Relaxed structures: HfNi2Si2

A uniaxial stress strained HfNi2Si2 along [110]. Positive strain is tensile. The atoms and the rest of the lattice relaxed, so that the only stress is the imposed one.

HfNi2Si2 (I4/mmm), relaxed in r2SCAN (VASP):
{"group": "I4/mmm", "cell": {"a": 3.722, "c": 9.607}, "sites": [["Hf", "2a", 0, 0, 0], ["Ni", "4d", 0, 0.5, 0.25], ["Si", "4e", 0, 0, 0.3805]]}

HfNi2Si2 (I4/mmm), relaxed in SG4 (VASP):
{"group": "I4/mmm", "cell": {"a": 3.71, "c": 9.615}, "sites": [["Hf", "2a", 0, 0, 0], ["Ni", "4d", 0, 0.5, 0.25], ["Si", "4e", 0, 0, 0.381]]}

HfNi2Si2 (I4/mmm), relaxed in LDA (GPAW):
{"group": "I4/mmm", "cell": {"a": 3.686, "c": 9.522}, "sites": [["Hf", "2a", 0, 0, 0], ["Ni", "4d", 0, 0.5, 0.25], ["Si", "4e", 0, 0, 0.3804]]}

HfNi2Si2 (I4/mmm), -1% uniaxial strain along [110], relaxed in r2SCAN (VASP):
{"group": "Fmmm", "cell": {"a": 5.211, "b": 5.269, "c": 9.653}, "sites": [["Hf", "4a", 0, 0, 0], ["Ni", "8f", 0.25, 0.25, 0.25], ["Si", "8i", 0, 0, 0.3811]]}

HfNi2Si2 (I4/mmm), -1% uniaxial strain along [110], relaxed in PBEsol (VASP):
{"group": "Fmmm", "cell": {"a": 5.196, "b": 5.253, "c": 9.651}, "sites": [["Hf", "4a", 0, 0, 0], ["Ni", "8f", 0.25, 0.25, 0.25], ["Si", "8i", 0, 0, 0.3813]]}

HfNi2Si2 (I4/mmm), -1% uniaxial strain along [110], relaxed in SG4 (VASP):
{"group": "Fmmm", "cell": {"a": 5.194, "b": 5.251, "c": 9.661}, "sites": [["Hf", "4a", 0, 0, 0], ["Ni", "8f", 0.25, 0.25, 0.25], ["Si", "8i", 0, 0, 0.3816]]}

HfNi2Si2 (I4/mmm), -0.5% uniaxial strain along [110], relaxed in r2SCAN (VASP):
{"group": "Fmmm", "cell": {"a": 5.238, "b": 5.267, "c": 9.63}, "sites": [["Hf", "4a", 0, 0, 0], ["Ni", "8f", 0.25, 0.25, 0.25], ["Si", "8i", 0, 0, 0.3808]]}

HfNi2Si2 (I4/mmm), -0.5% uniaxial strain along [110], relaxed in PBEsol (VASP):
{"group": "Fmmm", "cell": {"a": 5.222, "b": 5.25, "c": 9.628}, "sites": [["Hf", "4a", 0, 0, 0], ["Ni", "8f", 0.25, 0.25, 0.25], ["Si", "8i", 0, 0, 0.381]]}

HfNi2Si2 (I4/mmm), -0.5% uniaxial strain along [110], relaxed in SG4 (VASP):
{"group": "Fmmm", "cell": {"a": 5.221, "b": 5.249, "c": 9.637}, "sites": [["Hf", "4a", 0, 0, 0], ["Ni", "8f", 0.25, 0.25, 0.25], ["Si", "8i", 0, 0, 0.3813]]}

HfNi2Si2 (I4/mmm), +0.5% uniaxial strain along [110], relaxed in r2SCAN (VASP):
{"group": "Fmmm", "cell": {"a": 5.261, "b": 5.29, "c": 9.583}, "sites": [["Hf", "4a", 0, 0, 0], ["Ni", "8f", 0.25, 0.25, 0.25], ["Si", "8i", 0, 0, 0.3803]]}

HfNi2Si2 (I4/mmm), +0.5% uniaxial strain along [110], relaxed in PBEsol (VASP):
{"group": "Fmmm", "cell": {"a": 5.245, "b": 5.274, "c": 9.581}, "sites": [["Hf", "4a", 0, 0, 0], ["Ni", "8f", 0.25, 0.25, 0.25], ["Si", "8i", 0, 0, 0.3805]]}

HfNi2Si2 (I4/mmm), +0.5% uniaxial strain along [110], relaxed in SG4 (VASP):
{"group": "Fmmm", "cell": {"a": 5.245, "b": 5.273, "c": 9.589}, "sites": [["Hf", "4a", 0, 0, 0], ["Ni", "8f", 0.25, 0.25, 0.25], ["Si", "8i", 0, 0, 0.3807]]}

HfNi2Si2 (I4/mmm), +1% uniaxial strain along [110], relaxed in r2SCAN (VASP):
{"group": "Fmmm", "cell": {"a": 5.258, "b": 5.317, "c": 9.561}, "sites": [["Hf", "4a", 0, 0, 0], ["Ni", "8f", 0.25, 0.25, 0.25], ["Si", "8i", 0, 0, 0.38]]}

HfNi2Si2 (I4/mmm), +1% uniaxial strain along [110], relaxed in PBEsol (VASP):
{"group": "Fmmm", "cell": {"a": 5.244, "b": 5.301, "c": 9.556}, "sites": [["Hf", "4a", 0, 0, 0], ["Ni", "8f", 0.25, 0.25, 0.25], ["Si", "8i", 0, 0, 0.3801]]}

HfNi2Si2 (I4/mmm), +1% uniaxial strain along [110], relaxed in SG4 (VASP):
{"group": "Fmmm", "cell": {"a": 5.243, "b": 5.299, "c": 9.565}, "sites": [["Hf", "4a", 0, 0, 0], ["Ni", "8f", 0.25, 0.25, 0.25], ["Si", "8i", 0, 0, 0.3804]]}

HfNi2Si2 (I4/mmm), +1% uniaxial strain along [110], relaxed in LDA (GPAW):
{"group": "Fmmm", "cell": {"a": 5.207, "b": 5.265, "c": 9.475}, "sites": [["Hf", "4a", 0, 0, 0], ["Ni", "8f", 0.25, 0.25, 0.25], ["Si", "8i", 0, 0, 0.3798]]}

HfNi2Si2 (I4/mmm), +1% uniaxial strain along [110], other dimensions held, relaxed in r2SCAN (VASP):
{"group": "Fmmm", "cell": {"a": 5.264, "b": 5.317, "c": 9.607}, "sites": [["Hf", "4a", 0, 0, 0], ["Ni", "8f", 0.25, 0.25, 0.25], ["Si", "8i", 0, 0, 0.3801]]}

HfNi2Si2 (I4/mmm), +1% uniaxial strain along [110], other dimensions held, relaxed in PBEsol (VASP):
{"group": "Fmmm", "cell": {"a": 5.248, "b": 5.301, "c": 9.604}, "sites": [["Hf", "4a", 0, 0, 0], ["Ni", "8f", 0.25, 0.25, 0.25], ["Si", "8i", 0, 0, 0.3803]]}

HfNi2Si2 (I4/mmm), +1% uniaxial strain along [110], other dimensions held, relaxed in SG4 (VASP):
{"group": "Fmmm", "cell": {"a": 5.247, "b": 5.299, "c": 9.613}, "sites": [["Hf", "4a", 0, 0, 0], ["Ni", "8f", 0.25, 0.25, 0.25], ["Si", "8i", 0, 0, 0.3806]]}
